Relaxed structures: In5As2Sb3

One point defect at a time was put into In5As2Sb3: In vacancy (next to 3 As and 3 Sb); Sb vacancy (site 1 of 2); In interstitial. The perfect cell has 30 atoms. Its lattice was held, and the atoms relaxed.

In5As2Sb3 (C2/m), relaxed in r2SCAN:
{"group": "C2/m", "cell": {"a": 13.987, "b": 4.161, "c": 10.393, "beta": 120.13}, "sites": [["As", "4i", 0.101, 0.5, 0.906], ["In", "2a", 0, 0, 0], ["In", "4i", 0.0932, 0.5, 0.3825], ["In", "4i", 0.1931, 0, 0.8212], ["Sb", "2c", 0, 0, 0.5], ["Sb", "4i", 0.2029, 0, 0.2936]]}

A neutral In vacancy (next to 3 As and 3 Sb) in In5As2Sb3 (C2/m), 30-atom cell, relaxed in r2SCAN:
29
Lattice="6.9933 -6.2419 -0.05 6.9933 6.2419 -0.05 -5.152 0 9.0256" pbc="T T T"
In 7.077 -6.11 0.032
In 7.077 -2.213 0.032
In 7.053 2.081 0.013
As 5.156 0.043 0.9
As 5.156 4.118 0.9
As 5.015 -4.161 1.055
In 10.361 -0.073 1.639
Sb 3.452 2.081 1.59
In 3.367 -2.008 1.689
Sb 8.37 -2.089 2.674
Sb 1.377 0.009 2.724
Sb 8.184 2.081 2.757
In 6.41 -0.084 3.441
In 6.41 4.245 3.441
In 6.366 -4.161 3.554
Sb 4.462 -1.961 4.585
Sb 4.462 6.122 4.585
In 2.53 -4.161 5.456
In 2.429 -0.136 5.689
In 2.429 4.297 5.689
Sb 0.696 2.081 6.344
Sb 7.478 0.119 6.439
Sb 0.485 -2.2 6.489
In 5.559 -2.001 7.389
In -1.434 -0.08 7.439
In 5.497 2.081 7.637
As 3.962 -4.161 8.219
As 3.74 0.03 8.184
As 3.74 4.132 8.184

A neutral In vacancy (next to 3 As and 3 Sb) in In5As2Sb3 (C2/m), 30-atom cell, relaxed in PBEsol:
29
Lattice="6.9243 -6.1563 -0.1052 6.9243 6.1563 -0.1052 -5.1722 0 9.0476" pbc="T T T"
In 6.969 -6.028 -0.015
In 6.969 -2.181 -0.015
In 6.978 2.052 -0.03
As 5.144 0.011 0.856
As 5.144 4.093 0.856
As 5.011 -4.104 0.981
In 10.251 -0.07 1.55
Sb 3.402 2.052 1.579
In 3.326 -1.982 1.655
Sb 8.309 -2.084 2.642
Sb 8.246 2.052 2.648
Sb 1.385 0.032 2.747
In 6.355 -0.028 3.404
In 6.355 4.132 3.404
In 6.257 -4.104 3.501
Sb 4.4 -1.933 4.528
Sb 4.4 6.038 4.528
In 2.532 -4.104 5.466
In 2.325 -0.139 5.637
In 2.325 4.244 5.637
Sb 7.296 0.169 6.31
Sb 0.371 -2.221 6.415
Sb 0.547 2.052 6.361
In 5.453 -1.989 7.338
In -1.471 -0.063 7.443
In 5.309 2.052 7.573
As 3.593 -0.02 8.139
As 3.593 4.124 8.139
As 3.798 -4.104 8.168

A neutral Sb vacancy (site 1 of 2) in In5As2Sb3 (C2/m), 30-atom cell, relaxed in r2SCAN:
{"group": "C2/m", "cell": {"a": 13.987, "b": 12.484, "c": 10.393, "beta": 120.13}, "sites": [["As", "4i", 0.1013, 0.5, 0.8905], ["As", "8j", 0.097, 0.1647, 0.9034], ["In", "2a", 0, 0, 0], ["In", "4g", 0, 0.3397, 0], ["In", "4i", 0.0959, 0.5, 0.3931], ["In", "4i", 0.2004, 0, 0.8439], ["In", "8j", 0.0991, 0.1776, 0.3762], ["In", "8j", 0.1947, 0.3289, 0.8187], ["Sb", "4h", 0, 0.3231, 0.5], ["Sb", "4i", 0.1964, 0, 0.3039], ["Sb", "8j", 0.2098, 0.3414, 0.2913]]}

A neutral Sb vacancy (site 1 of 2) in In5As2Sb3 (C2/m), 30-atom cell, relaxed in PBEsol:
{"group": "C2/m", "cell": {"a": 13.85, "b": 12.313, "c": 10.422, "beta": 120.63}, "sites": [["As", "4i", 0.0995, 0.5, 0.8931], ["As", "8j", 0.0938, 0.1676, 0.9042], ["In", "2a", 0, 0, 0], ["In", "4g", 0, 0.3421, 0], ["In", "4i", 0.0934, 0.5, 0.3931], ["In", "4i", 0.1954, 0, 0.8433], ["In", "8j", 0.1027, 0.1776, 0.3769], ["In", "8j", 0.1954, 0.329, 0.8192], ["Sb", "4h", 0, 0.3227, 0.5], ["Sb", "4i", 0.2029, 0, 0.3006], ["Sb", "8j", 0.2149, 0.3456, 0.2958]]}

A neutral In interstitial in In5As2Sb3 (C2/m), 30-atom cell, relaxed in r2SCAN:
31
Lattice="6.9933 -6.2419 -0.05 6.9933 6.2419 -0.05 -5.152 0 9.0256" pbc="T T T"
In 7.034 2.079 0.083
As 4.62 -4.163 0.81
In 7.216 -4.163 0.769
As 4.981 0.027 0.909
As 4.981 4.131 0.909
In 10.262 -0.077 1.628
In 3.269 -2.006 1.678
In 3.36 2.079 1.721
Sb 8.249 -2.087 2.632
Sb 1.256 0.003 2.682
Sb 8.217 2.079 2.719
In 6.249 -0.014 3.416
In 6.249 4.172 3.416
In 6.274 -4.163 3.84
Sb 11.322 -0.049 4.422
Sb 4.328 -2.035 4.472
Sb 4.408 2.079 4.54
In 2.513 -4.163 5.597
In 2.493 0.07 5.563
In 2.493 4.088 5.563
Sb 0.537 -2.059 6.303
Sb 7.531 -0.025 6.253
Sb 0.516 2.079 6.526
In 5.645 2.079 7.224
In 5.483 -1.988 7.347
In -1.51 -0.096 7.397
As 3.959 -4.163 7.945
As 3.816 0.093 8.104
As 3.816 4.065 8.104
In 1.779 -1.416 8.836
In 1.779 5.574 8.836

A neutral In interstitial in In5As2Sb3 (C2/m), 30-atom cell, relaxed in PBEsol:
31
Lattice="6.9243 -6.1563 -0.1052 6.9243 6.1563 -0.1052 -5.1722 0 9.0476" pbc="T T T"
In 6.863 2.051 0.006
In 7.236 -4.106 0.649
As 4.914 0.004 0.83
As 4.914 4.097 0.83
As 4.646 -4.106 0.998
In 10.087 -0.096 1.554
In 3.162 -1.959 1.659
In 3.367 2.051 1.758
Sb 8.181 -2.102 2.637
Sb 8.144 2.051 2.615
Sb 1.257 0.047 2.743
In 6.178 -0.044 3.316
In 6.178 4.145 3.316
In 6.038 -4.106 3.654
Sb 4.196 -1.946 4.459
Sb 4.456 2.051 4.547
Sb 4.196 6.047 4.459
In 2.431 -4.106 5.512
In 2.415 0.153 5.561
In 2.415 3.948 5.561
Sb 7.394 -0.033 6.124
Sb 0.47 -2.023 6.229
Sb 0.349 2.051 6.45
In 5.342 -1.889 7.265
In 5.657 2.051 7.307
In -1.582 -0.167 7.371
As 3.905 -4.106 7.822
As 3.712 0.175 8.068
As 3.712 3.926 8.068
In 1.717 -1.419 8.777
In 1.717 5.52 8.777
